Relaxed structures: Y2CuTe

The outermost plane of Te on both faces of a (010) film of Y2CuTe was replaced by S or Se. The film has 8 atoms in its cell. They relaxed, at the in-plane lattice that an earlier step gave it.

A (010) film of Y2CuTe, about 11 Å thick (on the ordered crystal's own axes), relaxed in PBEsol (VASP):
8
Lattice="4.3296 0 0 0 4.027 0 0 0 21.8166" pbc="T T F"
Te 3.247 2.011 6.428
Y 1.082 4.025 7.354
Y 3.247 2.011 9.575
Cu 1.082 4.025 10.192
Cu 3.247 4.025 11.624
Y 1.082 2.011 12.241
Y 3.247 4.025 14.462
Te 1.082 2.011 15.389

A (010) film of Y2CuTe, about 11 Å thick (on the ordered crystal's own axes), relaxed in GAM (VASP):
8
Lattice="4.3296 0 0 0 4.027 0 0 0 21.8166" pbc="T T F"
Te 3.247 2.011 6.062
Y 1.082 4.025 7.135
Y 3.247 2.011 9.393
Cu 1.082 4.025 10.134
Cu 3.247 4.025 11.683
Y 1.082 2.011 12.424
Y 3.247 4.025 14.682
Te 1.082 2.011 15.755

A (010) film of Y2CuTe, about 11 Å thick (on the ordered crystal's own axes), relaxed in r2SCAN (our DFT code):
8
Lattice="4.3296 0 0 0 4.027 0 0 0 21.8166" pbc="T T F"
Te 3.247 2.011 6.339
Y 1.082 4.025 7.282
Y 3.247 2.011 9.554
Cu 1.082 4.025 10.155
Cu 3.247 4.025 11.662
Y 1.082 2.011 12.263
Y 3.247 4.025 14.534
Te 1.082 2.011 15.478

A (010) film of Y2CuTe, about 11 Å thick (on the ordered crystal's own axes), relaxed in vdW-DF (SIESTA):
8
Lattice="4.3296 0 0 0 4.027 0 0 0 21.8166" pbc="T T F"
Te 3.247 2.011 6.142
Y 1.082 4.025 7.166
Y 3.247 2.011 9.48
Cu 1.082 4.025 10.094
Cu 3.247 4.025 11.723
Y 1.082 2.011 12.336
Y 3.247 4.025 14.651
Te 1.082 2.011 15.674

A (010) film of Y2CuTe, about 11 Å thick (on the ordered crystal's own axes), with S for the outermost Te, relaxed in PBEsol (VASP):
8
Lattice="4.3296 0 0 0 4.027 0 0 0 21.9504" pbc="T T F"
S 3.247 2.011 6.928
Y 1.082 4.025 7.421
Y 3.247 2.011 9.644
Cu 1.082 4.025 10.228
Cu 3.247 4.025 11.723
Y 1.082 2.011 12.306
Y 3.247 4.025 14.53
S 1.082 2.011 15.023

A (010) film of Y2CuTe, about 11 Å thick (on the ordered crystal's own axes), with S for the outermost Te, relaxed in GAM (VASP):
8
Lattice="4.3296 0 0 0 4.027 0 0 0 21.9504" pbc="T T F"
S 3.247 2.011 6.593
Y 1.082 4.025 7.08
Y 3.247 2.011 9.418
Cu 1.082 4.025 10.138
Cu 3.247 4.025 11.813
Y 1.082 2.011 12.533
Y 3.247 4.025 14.87
S 1.082 2.011 15.357

A (010) film of Y2CuTe, about 11 Å thick (on the ordered crystal's own axes), with S for the outermost Te, relaxed in r2SCAN (our DFT code):
8
Lattice="4.3296 0 0 0 4.027 0 0 0 21.9504" pbc="T T F"
S 3.247 2.011 6.829
Y 1.082 4.025 7.3
Y 3.247 2.011 9.61
Cu 1.082 4.025 10.144
Cu 3.247 4.025 11.806
Y 1.082 2.011 12.34
Y 3.247 4.025 14.651
S 1.082 2.011 15.121

A (010) film of Y2CuTe, about 11 Å thick (on the ordered crystal's own axes), with S for the outermost Te, relaxed in vdW-DF (SIESTA):
8
Lattice="4.3296 0 0 0 4.027 0 0 0 21.9504" pbc="T T F"
S 3.247 2.011 6.68
Y 1.082 4.025 7.126
Y 3.247 2.011 9.52
Cu 1.082 4.025 10.068
Cu 3.247 4.025 11.883
Y 1.082 2.011 12.43
Y 3.247 4.025 14.825
S 1.082 2.011 15.271

A (010) film of Y2CuTe, about 11 Å thick (on the ordered crystal's own axes), with Se for the outermost Te, relaxed in PBEsol (VASP):
8
Lattice="4.3296 0 0 0 4.027 0 0 0 21.9504" pbc="T T F"
Se 3.247 2.011 6.773
Y 1.082 4.025 7.4
Y 3.247 2.011 9.651
Cu 1.082 4.025 10.231
Cu 3.247 4.025 11.72
Y 1.082 2.011 12.3
Y 3.247 4.025 14.551
Se 1.082 2.011 15.178

A (010) film of Y2CuTe, about 11 Å thick (on the ordered crystal's own axes), with Se for the outermost Te, relaxed in GAM (VASP):
8
Lattice="4.3296 0 0 0 4.027 0 0 0 21.9504" pbc="T T F"
Se 3.247 2.011 6.378
Y 1.082 4.025 7.072
Y 3.247 2.011 9.43
Cu 1.082 4.025 10.141
Cu 3.247 4.025 11.81
Y 1.082 2.011 12.52
Y 3.247 4.025 14.878
Se 1.082 2.011 15.572

A (010) film of Y2CuTe, about 11 Å thick (on the ordered crystal's own axes), with Se for the outermost Te, relaxed in r2SCAN (our DFT code):
8
Lattice="4.3296 0 0 0 4.027 0 0 0 21.9504" pbc="T T F"
Se 3.247 2.011 6.683
Y 1.082 4.025 7.3
Y 3.247 2.011 9.624
Cu 1.082 4.025 10.165
Cu 3.247 4.025 11.785
Y 1.082 2.011 12.326
Y 3.247 4.025 14.65
Se 1.082 2.011 15.267

A (010) film of Y2CuTe, about 11 Å thick (on the ordered crystal's own axes), with Se for the outermost Te, relaxed in vdW-DF (SIESTA):
8
Lattice="4.3296 0 0 0 4.027 0 0 0 21.9504" pbc="T T F"
Se 3.247 2.011 6.496
Y 1.082 4.025 7.134
Y 3.247 2.011 9.537
Cu 1.082 4.025 10.083
Cu 3.247 4.025 11.867
Y 1.082 2.011 12.413
Y 3.247 4.025 14.817
Se 1.082 2.011 15.454
